Sc5In3N8 (Pmm2)

The starting structure is that of ScN (Fm-3m), with 3/8 of the Sc replaced by In in one ordered arrangement.

The geometry is from PBE (VASP, 520 eV cutoff) under symmetry constraints. Single-point runs followed with the hybrid B3LYP (VASP) and r2SCAN (VASP). Values from the machine-learned potential PET-OMat-S follow a separate relaxation.

Computing times, on virtual CPUs of a shared server
Method | k-points | One run
PBE (VASP) | 8×3×4 | 4.3 min on 2 CPUs
r2SCAN (VASP) | 8×3×4 | 1.8 min on 16 CPUs
B3LYP (VASP) | 5×2×2 | 11 min on 16 CPUs
PET-OMat-S | n/a | under 1 s on 1 CPU
One run is the wall time to compute the 16-atom cell from scratch, at fixed geometry with those k-points, plus any analysis of its bands, orbitals and charges, which differs between methods.

The crystal is orthorhombic (Pmm2). Its primitive cell in extended XYZ format, in Å:
16
Lattice="0 0 3.2593 9.1947 0 0 0 6.4636 0" pbc="T T T"
N 0 3.229 0
N 0 0.117 0
N 2.353 4.9 1.63
N 2.306 1.522 1.63
N 4.597 0.004 0
N 4.597 3.218 0
N 6.888 1.522 1.63
N 6.841 4.9 1.63
Sc 6.885 0.001 0
Sc 0 1.617 1.63
Sc 2.31 0.001 0
Sc 4.597 4.844 1.63
Sc 4.597 1.593 1.63
In 6.877 3.211 0
In 0 4.894 1.63
In 2.318 3.211 0

Sc has 6 N at 2.21 to 2.31 Å; In has 6 N at 2.28 to 2.35 Å.

Band gap (eV): PBE gives 0.95, B3LYP gives 2.43, r2SCAN gives 1.33
Formation energy (eV/atom): PBE gives −1.044, PET-OMat-S gives −1.103
Volume per atom (Å³): PBE gives 12.11, PET-OMat-S gives 12.09
Bulk modulus (GPa): PET-OMat-S gives 180
Harmonic-mean electron mass (m_e): PBE gives 0.341, r2SCAN gives 0.380
Harmonic-mean hole mass (m_e): r2SCAN gives 0.66
Highest TO phonon at Γ (cm⁻¹): PBE gives 585, PET-OMat-S gives 582

In PBE the gap is nearly direct; the valence edge is mainly N p; the conduction edge is mainly Sc d.

At 0 K, PBE finds no imaginary vibration at the zone centre.